Relaxed structures: Cu7GaSi2

Films of Cu7GaSi2 with (100) faces were cut to different thicknesses. Each has the bulk's composition, and bare surfaces. Indices refer to the conventional cell of the ordered crystal (I4/mmm). The in-plane lattice was held at the bulk's, and all atoms relaxed.

The (100) surface of Cu7GaSi2 (I4/mmm), 4.0 Å film, relaxed in r2SCAN:
20
Lattice="3.9872 0 0 0 16.5134 0 0 0 14.9829" pbc="T T F"
Ga 1.994 0 4.314
Cu 0 1.21 4.981
Cu 0 15.304 4.981
Cu 1.994 1.268 6.541
Cu 1.994 15.245 6.541
Si 0 2.407 7.009
Si 0 14.106 7.009
Cu 0 0 7.287
Cu 1.994 3.525 7.353
Cu 1.994 12.988 7.353
Cu 0 4.731 7.63
Cu 0 11.782 7.63
Cu 1.994 8.257 7.696
Si 1.994 5.85 7.974
Si 1.994 10.664 7.974
Cu 0 6.989 8.442
Cu 0 9.525 8.442
Cu 1.994 7.047 10.002
Cu 1.994 9.466 10.002
Ga 0 8.257 10.669

The (100) surface of Cu7GaSi2 (I4/mmm), 4.0 Å film, relaxed in PBEsol:
20
Lattice="3.9691 0 0 0 16.4705 0 0 0 14.9829" pbc="T T F"
Ga 1.985 0 4.305
Cu 0 1.207 4.989
Cu 0 15.263 4.989
Cu 1.985 1.256 6.545
Cu 1.985 15.215 6.545
Si 0 2.401 7.012
Si 0 14.07 7.012
Cu 0 0 7.291
Cu 1.985 3.518 7.332
Cu 1.985 12.952 7.332
Cu 0 4.717 7.651
Cu 1.985 8.235 7.692
Cu 0 11.753 7.651
Si 1.985 5.835 7.97
Si 1.985 10.636 7.97
Cu 0 6.979 8.438
Cu 0 9.491 8.438
Cu 1.985 7.028 9.994
Cu 1.985 9.443 9.994
Ga 0 8.235 10.678

The (100) surface of Cu7GaSi2 (I4/mmm), 5.9 Å film, relaxed in r2SCAN:
30
Lattice="3.9872 0 0 0 16.5134 0 0 0 16.9658" pbc="T T F"
Cu 0 6.902 6.301
Cu 0 9.611 6.301
Si 1.994 5.69 6.369
Si 1.994 10.823 6.369
Ga 1.994 0 6.485
Cu 0 1.454 6.6
Cu 1.994 8.257 6.647
Cu 0 15.059 6.6
Cu 0 4.515 6.862
Cu 0 11.999 6.862
Cu 0 0 8.483
Cu 1.994 1.588 8.483
Si 0 2.832 8.483
Cu 1.994 4.195 8.483
Cu 1.994 6.643 8.483
Ga 0 8.257 8.483
Cu 1.994 9.87 8.483
Cu 1.994 12.318 8.483
Si 0 13.681 8.483
Cu 1.994 14.925 8.483
Cu 0 4.515 10.104
Cu 0 11.999 10.104
Cu 1.994 8.257 10.319
Cu 0 1.454 10.366
Cu 0 15.059 10.366
Ga 1.994 0 10.481
Si 1.994 5.69 10.597
Si 1.994 10.823 10.597
Cu 0 6.902 10.665
Cu 0 9.611 10.665

The (100) surface of Cu7GaSi2 (I4/mmm), 5.9 Å film, relaxed in PBEsol:
30
Lattice="3.9691 0 0 0 16.4705 0 0 0 16.9658" pbc="T T F"
Cu 0 6.885 6.313
Cu 0 9.586 6.313
Si 1.985 5.67 6.371
Si 1.985 10.801 6.371
Ga 1.985 0 6.484
Cu 0 1.462 6.604
Cu 1.985 8.235 6.645
Cu 0 15.008 6.604
Cu 0 4.502 6.871
Cu 0 11.968 6.871
Cu 0 0 8.483
Cu 1.985 1.581 8.483
Si 0 2.827 8.483
Cu 1.985 4.181 8.483
Cu 1.985 6.623 8.483
Ga 0 8.235 8.483
Cu 1.985 9.848 8.483
Cu 1.985 12.29 8.483
Si 0 13.644 8.483
Cu 1.985 14.889 8.483
Cu 0 4.502 10.095
Cu 0 11.968 10.095
Cu 1.985 8.235 10.32
Cu 0 1.462 10.362
Cu 0 15.008 10.362
Ga 1.985 0 10.482
Si 1.985 5.67 10.595
Si 1.985 10.801 10.595
Cu 0 6.885 10.653
Cu 0 9.586 10.653

The (100) surface of Cu7GaSi2 (I4/mmm), 7.9 Å film, relaxed in r2SCAN:
40
Lattice="3.9872 0 0 0 16.5134 0 0 0 18.9486" pbc="T T F"
Ga 1.994 0 5.744
Cu 0 1.195 6.276
Cu 0 15.318 6.276
Cu 0 7.035 6.37
Cu 0 9.478 6.37
Si 1.994 5.859 6.582
Si 1.994 10.654 6.582
Cu 1.994 8.257 7.177
Cu 0 4.981 7.564
Cu 0 11.532 7.564
Si 0 2.723 7.948
Si 0 13.791 7.948
Cu 1.994 1.424 7.973
Cu 1.994 15.09 7.973
Cu 0 0 8.574
Cu 1.994 3.879 8.709
Ga 0 8.257 8.746
Cu 1.994 12.635 8.709
Cu 1.994 6.361 8.852
Cu 1.994 10.153 8.852
Cu 0 1.896 10.097
Cu 0 14.617 10.097
Ga 1.994 0 10.203
Cu 0 4.378 10.24
Cu 0 12.135 10.24
Cu 1.994 8.257 10.375
Si 1.994 5.534 11.001
Cu 0 6.833 10.975
Cu 0 9.681 10.975
Si 1.994 10.979 11.001
Cu 1.994 3.276 11.385
Cu 1.994 13.238 11.385
Cu 0 0 11.772
Si 0 2.397 12.367
Si 0 14.116 12.367
Cu 1.994 1.222 12.578
Cu 1.994 15.292 12.578
Cu 1.994 7.061 12.672
Cu 1.994 9.452 12.672
Ga 0 8.257 13.205

The (100) surface of Cu7GaSi2 (I4/mmm), 7.9 Å film, relaxed in PBEsol:
40
Lattice="3.9691 0 0 0 16.4705 0 0 0 18.9486" pbc="T T F"
Ga 1.985 0 5.695
Cu 0 1.193 6.231
Cu 0 15.278 6.231
Cu 0 7.026 6.405
Cu 0 9.444 6.405
Si 1.985 5.847 6.652
Si 1.985 10.623 6.652
Cu 1.985 8.235 7.245
Cu 0 5.017 7.662
Cu 0 11.454 7.662
Cu 1.985 1.424 7.924
Si 0 2.739 7.868
Si 0 13.731 7.868
Cu 1.985 15.047 7.924
Cu 0 0 8.515
Cu 1.985 3.845 8.712
Cu 1.985 12.626 8.712
Ga 0 8.235 8.806
Cu 1.985 6.33 8.931
Cu 1.985 10.141 8.931
Cu 0 1.905 10.018
Cu 0 14.565 10.018
Ga 1.985 0 10.142
Cu 0 4.39 10.237
Cu 0 12.08 10.237
Cu 1.985 8.235 10.434
Cu 0 6.812 11.024
Cu 0 9.659 11.024
Si 1.985 5.496 11.081
Si 1.985 10.975 11.081
Cu 1.985 3.218 11.287
Cu 1.985 13.252 11.287
Cu 0 0 11.704
Si 0 2.388 12.297
Si 0 14.083 12.297
Cu 1.985 1.209 12.543
Cu 1.985 15.261 12.543
Cu 1.985 7.043 12.717
Cu 1.985 9.428 12.717
Ga 0 8.235 13.253
